Relaxed structures: LiFeC2O6

In LiFeC2O6, every Fe atom was replaced by V, Mn or Ni. Each began in the structure of LiFeC2O6, and the atoms and the lattice relaxed within its symmetry.

LiFeC2O6 (R-3), spin-polarized, not the ground state, relaxed in PBEsol:
{"group": "R-3", "cell": {"a": 4.635, "c": 14.904}, "sites": [["C", "6c", 0, 0, 0.2452], ["Fe", "3b", 0, 0, 0.5], ["Li", "3a", 0, 0, 0], ["O", "18f", 0.0154, 0.7302, 0.2458]]}

LiVC2O6 (R-3), spin-polarized, relaxed in r2SCAN:
{"group": "R-3", "cell": {"a": 4.618, "c": 14.91}, "sites": [["C", "6c", 0, 0, 0.2455], ["Li", "3a", 0, 0, 0], ["O", "18f", 0.0118, 0.2839, 0.2457], ["V", "3b", 0, 0, 0.5]]}

LiVC2O6 (R-3), spin-polarized, relaxed in PBEsol:
{"group": "R-3", "cell": {"a": 4.622, "c": 14.799}, "sites": [["C", "6c", 0, 0, 0.2448], ["Li", "3a", 0, 0, 0], ["O", "18f", 0.0148, 0.286, 0.2449], ["V", "3b", 0, 0, 0.5]]}

LiMnC2O6 (R-3), spin-polarized, unstable to distortion according to a learned potential, relaxed in r2SCAN:
{"group": "R-3", "cell": {"a": 4.616, "c": 14.947}, "sites": [["C", "6c", 0, 0, 0.2453], ["Li", "3a", 0, 0, 0], ["Mn", "3b", 0, 0, 0.5], ["O", "18f", 0.0123, 0.7283, 0.2459]]}

LiMnC2O6 (R-3), spin-polarized, unstable to distortion according to a learned potential, relaxed in PBEsol:
{"group": "R-3", "cell": {"a": 4.61, "c": 14.895}, "sites": [["C", "6c", 0, 0, 0.2445], ["Li", "3a", 0, 0, 0], ["Mn", "3b", 0, 0, 0.5], ["O", "18f", 0.0159, 0.2872, 0.2454]]}

LiNiC2O6 (R-3), spin-polarized, relaxed in PBEsol:
{"group": "R-3", "cell": {"a": 4.531, "c": 14.749}, "sites": [["C", "6c", 0, 0, 0.2423], ["Li", "3a", 0, 0, 0], ["Ni", "3b", 0, 0, 0.5], ["O", "18f", 0.0127, 0.7228, 0.2437]]}
